Relaxed structures: Mg4AuCu

In Mg4AuCu, every Mg atom was replaced by Al, Ca or In. Each began in the structure of Mg4AuCu, and the atoms and the lattice relaxed within its symmetry.

Mg4AuCu (I422), relaxed in SOGGA11 (VASP):
{"group": "I422", "cell": {"a": 6.613, "c": 5.472}, "sites": [["Au", "2b", 0, 0, 0.5], ["Cu", "2a", 0, 0, 0], ["Mg", "8j", 0.1726, 0.3274, 0.25]]}

Mg4AuCu (I422), relaxed in HSE06 (our DFT code):
{"group": "I422", "cell": {"a": 6.56, "c": 5.355}, "sites": [["Au", "2b", 0, 0, 0.5], ["Cu", "2a", 0, 0, 0], ["Mg", "8j", 0.1671, 0.3329, 0.25]]}

Mg4AuCu (I422), relaxed in AM05 (SIESTA):
{"group": "I422", "cell": {"a": 6.501, "c": 5.308}, "sites": [["Au", "2b", 0, 0, 0.5], ["Cu", "2a", 0, 0, 0], ["Mg", "8j", 0.1655, 0.3345, 0.25]]}

Al4AuCu (I422), relaxed in r2SCAN (our DFT code):
{"group": "I422", "cell": {"a": 6.164, "c": 5.012}, "sites": [["Al", "8j", 0.1533, 0.3467, 0.25], ["Au", "2b", 0, 0, 0.5], ["Cu", "2a", 0, 0, 0]]}

Al4AuCu (I422), relaxed in SOGGA11 (VASP):
{"group": "I422", "cell": {"a": 6.218, "c": 5.195}, "sites": [["Al", "8j", 0.1525, 0.3475, 0.25], ["Au", "2b", 0, 0, 0.5], ["Cu", "2a", 0, 0, 0]]}

Al4AuCu (I422), relaxed in HSE06 (our DFT code):
{"group": "I422", "cell": {"a": 6.187, "c": 5.053}, "sites": [["Al", "8j", 0.1525, 0.3475, 0.25], ["Au", "2b", 0, 0, 0.5], ["Cu", "2a", 0, 0, 0]]}

Ca4AuCu (I422), relaxed in PBEsol (our DFT code):
{"group": "I422", "cell": {"a": 7.166, "c": 6.522}, "sites": [["Au", "2b", 0, 0, 0.5], ["Ca", "8j", 0.1801, 0.3199, 0.25], ["Cu", "2a", 0, 0, 0]]}

Ca4AuCu (I422), relaxed in SOGGA11 (VASP):
{"group": "I422", "cell": {"a": 7.469, "c": 6.863}, "sites": [["Au", "2b", 0, 0, 0.5], ["Ca", "8j", 0.1848, 0.3152, 0.25], ["Cu", "2a", 0, 0, 0]]}

Ca4AuCu (I422), relaxed in HSE06 (our DFT code):
{"group": "I422", "cell": {"a": 7.319, "c": 6.74}, "sites": [["Au", "2b", 0, 0, 0.5], ["Ca", "8j", 0.1806, 0.3194, 0.25], ["Cu", "2a", 0, 0, 0]]}

In4AuCu (I422), relaxed in r2SCAN (our DFT code):
{"group": "I422", "cell": {"a": 6.801, "c": 5.423}, "sites": [["Au", "2b", 0, 0, 0.5], ["Cu", "2a", 0, 0, 0], ["In", "8j", 0.1565, 0.3435, 0.25]]}

In4AuCu (I422), relaxed in PBEsol (our DFT code):
{"group": "I422", "cell": {"a": 6.751, "c": 5.383}, "sites": [["Au", "2b", 0, 0, 0.5], ["Cu", "2a", 0, 0, 0], ["In", "8j", 0.1564, 0.3436, 0.25]]}

In4AuCu (I422), relaxed in SOGGA11 (VASP):
{"group": "I422", "cell": {"a": 6.9, "c": 5.504}, "sites": [["Au", "2b", 0, 0, 0.5], ["Cu", "2a", 0, 0, 0], ["In", "8j", 0.1572, 0.3428, 0.25]]}

In4AuCu (I422), relaxed in r2SCAN+SOC (our DFT code):
{"group": "I422", "cell": {"a": 6.792, "c": 5.412}, "sites": [["Au", "2b", 0, 0, 0.5], ["Cu", "2a", 0, 0, 0], ["In", "8j", 0.1565, 0.3435, 0.25]]}

In4AuCu (I422), relaxed in HSE06 (our DFT code):
{"group": "I422", "cell": {"a": 6.828, "c": 5.437}, "sites": [["Au", "2b", 0, 0, 0.5], ["Cu", "2a", 0, 0, 0], ["In", "8j", 0.1572, 0.3428, 0.25]]}

In4AuCu (I422), relaxed in AM05 (SIESTA):
{"group": "I422", "cell": {"a": 6.797, "c": 5.38}, "sites": [["Au", "2b", 0, 0, 0.5], ["Cu", "2a", 0, 0, 0], ["In", "8j", 0.1559, 0.3441, 0.25]]}

Al4AuCu (I422), held on the lattice of Mg4AuCu, relaxed in r2SCAN (our DFT code):
{"group": "I422", "cell": {"a": 6.5, "c": 5.355}, "sites": [["Al", "8j", 0.1547, 0.3453, 0.25], ["Au", "2b", 0, 0, 0.5], ["Cu", "2a", 0, 0, 0]]}

Al4AuCu (I422), held on the lattice of Mg4AuCu, relaxed in PBEsol (our DFT code):
{"group": "I422", "cell": {"a": 6.516, "c": 5.289}, "sites": [["Al", "8j", 0.1544, 0.3456, 0.25], ["Au", "2b", 0, 0, 0.5], ["Cu", "2a", 0, 0, 0]]}

Al4AuCu (I422), held on the lattice of Mg4AuCu, relaxed in SOGGA11 (VASP):
{"group": "I422", "cell": {"a": 6.613, "c": 5.472}, "sites": [["Al", "8j", 0.153, 0.347, 0.25], ["Au", "2b", 0, 0, 0.5], ["Cu", "2a", 0, 0, 0]]}

Al4AuCu (I422), held on the lattice of Mg4AuCu, relaxed in HSE06 (our DFT code):
{"group": "I422", "cell": {"a": 6.56, "c": 5.355}, "sites": [["Al", "8j", 0.1534, 0.3466, 0.25], ["Au", "2b", 0, 0, 0.5], ["Cu", "2a", 0, 0, 0]]}
